Relaxed structures: Nb8Al2C3N3

A uniaxial stress strained Nb8Al2C3N3 along [0001]. Positive strain is tensile. The atoms and the rest of the lattice relaxed, so that the only stress is the imposed one.

Nb8Al2C3N3 (P-3m1), +0.75% uniaxial strain along [0001], relaxed in PBE (VASP):
{"group": "P-3m1", "cell": {"a": 3.113, "c": 24.552}, "sites": [["Al", "2d", "1/3", "2/3", 0.25], ["C", "1b", 0, 0, 0.5], ["C", "2d", "1/3", "2/3", 0.8924], ["N", "1a", 0, 0, 0], ["N", "2d", "1/3", "2/3", 0.6073], ["Nb", "2c", 0, 0, 0.1553], ["Nb", "2c", 0, 0, 0.341], ["Nb", "2d", "1/3", "2/3", 0.0565], ["Nb", "2d", "1/3", "2/3", 0.449]]}

Nb8Al2C3N3 (P-3m1), +1.5% uniaxial strain along [0001], relaxed in PBE (VASP):
{"group": "P-3m1", "cell": {"a": 3.107, "c": 24.735}, "sites": [["Al", "2d", "1/3", "2/3", 0.25], ["C", "1b", 0, 0, 0.5], ["C", "2d", "1/3", "2/3", 0.8926], ["N", "1a", 0, 0, 0], ["N", "2d", "1/3", "2/3", 0.6071], ["Nb", "2c", 0, 0, 0.155], ["Nb", "2c", 0, 0, 0.3412], ["Nb", "2d", "1/3", "2/3", 0.0564], ["Nb", "2d", "1/3", "2/3", 0.4492]]}

Nb8Al2C3N3 (P-3m1), +2.25% uniaxial strain along [0001], relaxed in PBE (VASP):
{"group": "P-3m1", "cell": {"a": 3.102, "c": 24.917}, "sites": [["Al", "2d", "1/3", "2/3", 0.25], ["C", "1b", 0, 0, 0.5], ["C", "2d", "1/3", "2/3", 0.8928], ["N", "1a", 0, 0, 0], ["N", "2d", "1/3", "2/3", 0.6069], ["Nb", "2c", 0, 0, 0.1547], ["Nb", "2c", 0, 0, 0.3414], ["Nb", "2d", "1/3", "2/3", 0.0563], ["Nb", "2d", "1/3", "2/3", 0.4494]]}

Nb8Al2C3N3 (P-3m1), +2.25% uniaxial strain along [0001], other dimensions held, relaxed in PBE (VASP):
{"group": "P-3m1", "cell": {"a": 3.119, "c": 24.917}, "sites": [["Al", "2d", "1/3", "2/3", 0.2501], ["C", "1b", 0, 0, 0.5], ["C", "2d", "1/3", "2/3", 0.8929], ["N", "1a", 0, 0, 0], ["N", "2d", "1/3", "2/3", 0.6068], ["Nb", "2c", 0, 0, 0.1543], ["Nb", "2c", 0, 0, 0.3417], ["Nb", "2d", "1/3", "2/3", 0.0563], ["Nb", "2d", "1/3", "2/3", 0.4495]]}
